Relaxed structures: Rh3P2

In Rh3P2, every Rh atom was replaced by Cu, Pt or Au. Each began in the structure of Rh3P2, and the atoms and the lattice relaxed within its symmetry.

Rh3P2 (P-4m2), relaxed in BEEF-vdW (VASP):
{"group": "P-4m2", "cell": {"a": 3.36, "c": 6.306}, "sites": [["P", "2g", 0, 0.5, 0.7441], ["Rh", "1a", 0, 0, 0], ["Rh", "2g", 0, 0.5, 0.3684]]}

Rh3P2 (P-4m2), relaxed in r2SCAN+SOC (our DFT code):
{"group": "P-4m2", "cell": {"a": 3.346, "c": 6.204}, "sites": [["P", "2g", 0, 0.5, 0.7441], ["Rh", "1a", 0, 0, 0], ["Rh", "2g", 0, 0.5, 0.3684]]}

Rh3P2 (P-4m2), relaxed in HSEsol (our DFT code):
{"group": "P-4m2", "cell": {"a": 3.285, "c": 6.174}, "sites": [["P", "2g", 0, 0.5, 0.7436], ["Rh", "1a", 0, 0, 0], ["Rh", "2g", 0, 0.5, 0.3686]]}

Cu3P2 (P-4m2), relaxed in PBEsol (our DFT code):
{"group": "P-4m2", "cell": {"a": 3.426, "c": 5.721}, "sites": [["Cu", "1a", 0, 0, 0], ["Cu", "2g", 0, 0.5, 0.3247], ["P", "2g", 0, 0.5, 0.7266]]}

Cu3P2 (P-4m2), relaxed in BEEF-vdW (VASP):
{"group": "P-4m2", "cell": {"a": 3.483, "c": 5.902}, "sites": [["Cu", "1a", 0, 0, 0], ["Cu", "2g", 0, 0.5, 0.3306], ["P", "2g", 0, 0.5, 0.7282]]}

Cu3P2 (P-4m2), relaxed in r2SCAN+SOC (our DFT code):
{"group": "P-4m2", "cell": {"a": 3.453, "c": 5.76}, "sites": [["Cu", "1a", 0, 0, 0], ["Cu", "2g", 0, 0.5, 0.3261], ["P", "2g", 0, 0.5, 0.7285]]}

Cu3P2 (P-4m2), relaxed in HSEsol (our DFT code):
{"group": "P-4m2", "cell": {"a": 3.411, "c": 5.788}, "sites": [["Cu", "1a", 0, 0, 0], ["Cu", "2g", 0, 0.5, 0.3283], ["P", "2g", 0, 0.5, 0.728]]}

Cu3P2 (P-4m2), relaxed in HSE06 (our DFT code):
{"group": "P-4m2", "cell": {"a": 3.444, "c": 5.869}, "sites": [["Cu", "1a", 0, 0, 0], ["Cu", "2g", 0, 0.5, 0.3308], ["P", "2g", 0, 0.5, 0.7289]]}

Pt3P2 (P-4m2), unstable to distortion according to a learned potential, relaxed in PBEsol (our DFT code):
{"group": "P-4m2", "cell": {"a": 3.53, "c": 6.176}, "sites": [["P", "2g", 0, 0.5, 0.7441], ["Pt", "1a", 0, 0, 0], ["Pt", "2g", 0, 0.5, 0.3671]]}

Pt3P2 (P-4m2), unstable to distortion according to a learned potential, relaxed in BEEF-vdW (VASP):
{"group": "P-4m2", "cell": {"a": 3.573, "c": 6.31}, "sites": [["P", "2g", 0, 0.5, 0.7442], ["Pt", "1a", 0, 0, 0], ["Pt", "2g", 0, 0.5, 0.3692]]}

Pt3P2 (P-4m2), unstable to distortion according to a learned potential, relaxed in r2SCAN+SOC (our DFT code):
{"group": "P-4m2", "cell": {"a": 3.564, "c": 6.16}, "sites": [["P", "2g", 0, 0.5, 0.745], ["Pt", "1a", 0, 0, 0], ["Pt", "2g", 0, 0.5, 0.3672]]}

Pt3P2 (P-4m2), unstable to distortion according to a learned potential, relaxed in HSEsol (our DFT code):
{"group": "P-4m2", "cell": {"a": 3.494, "c": 6.189}, "sites": [["P", "2g", 0, 0.5, 0.7462], ["Pt", "1a", 0, 0, 0], ["Pt", "2g", 0, 0.5, 0.3735]]}

Pt3P2 (P-4m2), unstable to distortion according to a learned potential, relaxed in HSE06 (our DFT code):
{"group": "P-4m2", "cell": {"a": 3.523, "c": 6.22}, "sites": [["P", "2g", 0, 0.5, 0.7463], ["Pt", "1a", 0, 0, 0], ["Pt", "2g", 0, 0.5, 0.374]]}

Au3P2 (P-4m2), unstable to distortion according to a learned potential, relaxed in PBEsol (our DFT code):
{"group": "P-4m2", "cell": {"a": 3.707, "c": 6.453}, "sites": [["Au", "1a", 0, 0, 0], ["Au", "2g", 0, 0.5, 0.3215], ["P", "2g", 0, 0.5, 0.71]]}

Au3P2 (P-4m2), unstable to distortion according to a learned potential, relaxed in BEEF-vdW (VASP):
{"group": "P-4m2", "cell": {"a": 3.785, "c": 6.642}, "sites": [["Au", "1a", 0, 0, 0], ["Au", "2g", 0, 0.5, 0.3249], ["P", "2g", 0, 0.5, 0.7109]]}

Au3P2 (P-4m2), unstable to distortion according to a learned potential, relaxed in r2SCAN+SOC (our DFT code):
{"group": "P-4m2", "cell": {"a": 3.73, "c": 6.494}, "sites": [["Au", "1a", 0, 0, 0], ["Au", "2g", 0, 0.5, 0.3199], ["P", "2g", 0, 0.5, 0.709]]}

Au3P2 (P-4m2), unstable to distortion according to a learned potential, relaxed in HSEsol (our DFT code):
{"group": "P-4m2", "cell": {"a": 3.686, "c": 6.469}, "sites": [["Au", "1a", 0, 0, 0], ["Au", "2g", 0, 0.5, 0.3227], ["P", "2g", 0, 0.5, 0.7108]]}

Au3P2 (P-4m2), unstable to distortion according to a learned potential, relaxed in HSE06 (our DFT code):
{"group": "P-4m2", "cell": {"a": 3.719, "c": 6.538}, "sites": [["Au", "1a", 0, 0, 0], ["Au", "2g", 0, 0.5, 0.3236], ["P", "2g", 0, 0.5, 0.7109]]}

Pt3P2 (P-4m2), held on the lattice of Rh3P2, relaxed in r2SCAN (our DFT code):
{"group": "P-4m2", "cell": {"a": 3.345, "c": 6.205}, "sites": [["P", "2g", 0, 0.5, 0.7447], ["Pt", "1a", 0, 0, 0], ["Pt", "2g", 0, 0.5, 0.3687]]}

Pt3P2 (P-4m2), held on the lattice of Rh3P2, relaxed in PBEsol (our DFT code):
{"group": "P-4m2", "cell": {"a": 3.315, "c": 6.208}, "sites": [["P", "2g", 0, 0.5, 0.7452], ["Pt", "1a", 0, 0, 0], ["Pt", "2g", 0, 0.5, 0.3695]]}

Pt3P2 (P-4m2), held on the lattice of Rh3P2, relaxed in BEEF-vdW (VASP):
{"group": "P-4m2", "cell": {"a": 3.36, "c": 6.306}, "sites": [["P", "2g", 0, 0.5, 0.7449], ["Pt", "1a", 0, 0, 0], ["Pt", "2g", 0, 0.5, 0.3695]]}

Pt3P2 (P-4m2), held on the lattice of Rh3P2, relaxed in r2SCAN+SOC (our DFT code):
{"group": "P-4m2", "cell": {"a": 3.346, "c": 6.202}, "sites": [["P", "2g", 0, 0.5, 0.745], ["Pt", "1a", 0, 0, 0], ["Pt", "2g", 0, 0.5, 0.3683]]}

Pt3P2 (P-4m2), held on the lattice of Rh3P2, relaxed in HSEsol (our DFT code):
{"group": "P-4m2", "cell": {"a": 3.285, "c": 6.176}, "sites": [["P", "2g", 0, 0.5, 0.746], ["Pt", "1a", 0, 0, 0], ["Pt", "2g", 0, 0.5, 0.3715]]}

Pt3P2 (P-4m2), held on the lattice of Rh3P2, relaxed in HSE06 (our DFT code):
{"group": "P-4m2", "cell": {"a": 3.309, "c": 6.21}, "sites": [["P", "2g", 0, 0.5, 0.7459], ["Pt", "1a", 0, 0, 0], ["Pt", "2g", 0, 0.5, 0.3714]]}
